Orthorhombic Mn5FeAs4 from first principles

The starting structure is that of Mn3As2 (Cmc21), with the Mn on one of its sites replaced by Fe.

Method
VASP relaxed the atoms and the lattice in PBE, with PBE PAW potentials (Mn_pv, Fe_pv, As), a 520 eV cutoff, Gaussian smearing of 0.1 eV and 7×7×2 k-points along the computed cell's own vectors. The spins are collinear and spin–orbit coupling is left out, so no moment has an orbital part. An atom's moment is the part within a sphere round it, so the atoms' moments needn't add up to the cell's. In a test, such moments on V to Ni lay typically 0.2 to 0.4 μB from measured ordered moments. In a test, a search of spin orders like the one below ended with antiparallel spins for three in four known antiferromagnets, and with parallel ones for seven in eight ferromagnets.

Computing times, on virtual CPUs of a shared server
Method | k-points | Work | Runs | Total CPU time
PBE (VASP) | 7×7×2 | 1 cell of 20 atoms, relaxed | 8 | 8 h
A total includes any relaxation, mostly from another method's geometry, and further runs for band edges, spin states, other properties or references, whose cells and meshes can differ.

The PBE formation energy is against the pure elements, each relaxed by the same method, and has no fitted corrections. In a test on known compounds, such values lay typically 0.05 eV per atom from measured enthalpies, and over 0.18 in one case of ten. It doesn't show whether the crystal is stable against other compounds.

Structure
The crystal is orthorhombic, Cmc21 (No. 36), with a = 3.456 Å, b = 13.106 Å, c = 12.716 Å. These and the sites are of the conventional cell, and the computed one has 20 atoms.

Element | Site | Position | Spin moment in PBE (μB)
Mn | 4a | 0, 0.1719, 0.8895 | 3.12
Mn | 4a | 0, 0.5551, 0.1314 | 2.87
Mn | 4a | 0, 0.0286, 0.3076 | 2.34
Mn | 4a | 0, 0.2316, 0.1825 | 2.83
Mn | 4a | 0, 0.6320, 0.4884 | 2.74
Fe | 4a | 0, 0.1133, 0.6371 | 1.83
As | 4a | 0, 0.7293, 0.0310 | −0.10
As | 4a | 0, 0.4024, 0.2655 | −0.10
As | 4a | 0, 0.6599, 0.3010 | −0.13
As | 4a | 0, 0.0083, 0.9959 | −0.13

Results
Net spin moment of the 20-atom cell: PBE gives 30.80 μB
Formation energy: PBE gives −0.136 eV/atom
Volume: PBE gives 14.40 Å³ per atom

In PBE the state given has parallel spins, and no gap or one of under 0.1 eV. Its spins started with sizes of 4 μB on Mn and 3 μB on Fe. The crystal was first relaxed from a start with parallel spins, and two other patterns of signs were then tried at that geometry. The first state is the one given. The nearest other had antiparallel spins that don't cancel, with a net moment of 24.40 μB for this cell, and lay 16 meV per atom of Fe or Mn above it. An order that wasn't tried may lie lower. The relaxation kept the symmetry of the atoms and their starting spins. Any distortions of under 0.02 Å were then averaged out.